Computed properties of Ba2GeVS6 (P-3m1)

Ba2GeVS6 was built from Ba2TiVS6 (P-3m1) by replacing Ti by Ge.

Method
GPAW relaxed the cell in PBEsol, with GPAW's PBE PAW data sets, plane waves to 550 eV, Gaussian smearing of 0.1 eV. That geometry also served for r2SCAN (VASP). A copy was also relaxed with the machine-learned potential PET-OMat-S.

Computing times, on virtual CPUs of a shared server
Method | k-points | One run
PBEsol (GPAW) | 6×6×6 | 2.4 min on 6 CPUs
r2SCAN (VASP) | 6×6×6 | not given
PET-OMat-S | n/a | under 1 s on 1 CPU
One run is the wall time to compute the 10-atom cell from scratch, at fixed geometry with those k-points, plus any analysis of its bands, orbitals and charges, which differs between methods.

A machine-learned potential finds that this structure, once disturbed, distorts and gains at least 81 meV per atom. The density of states is a broadened average over interpolated bands, and can be 20% or more from the value at the Fermi level itself. The formation energy's elemental references include the S8 molecule. The spins were started parallel, and another order may lie lower.

Structure
Trigonal, P-3m1 (No. 164), with a = 6.637 Å, c = 5.730 Å
S 6i (0.1662, 0.3324, 0.251)
Ge 1b (0, 0, 1/2)
V 1a (0, 0, 0)
Ba 2d (2/3, 1/3, 0.261)

Properties
Property | PBEsol | PET-OMat-S | r2SCAN
Band gap (eV) | 0.00 | n/a | 0.15
Formation energy (eV/atom) | −1.210 | −1.112 | n/a
Spin moment per atom (μB) | 0.10 | n/a | 0.10
Volume per atom (Å³) | 21.86 | 23.45 | n/a
Density of states at E_F (states/eV per atom) | 0.36 | n/a | n/a

It has no band gap in PBEsol, and the states at the Fermi level are mainly V d.

Stability
At 0 K, PET-OMat-S finds it unstable against strain.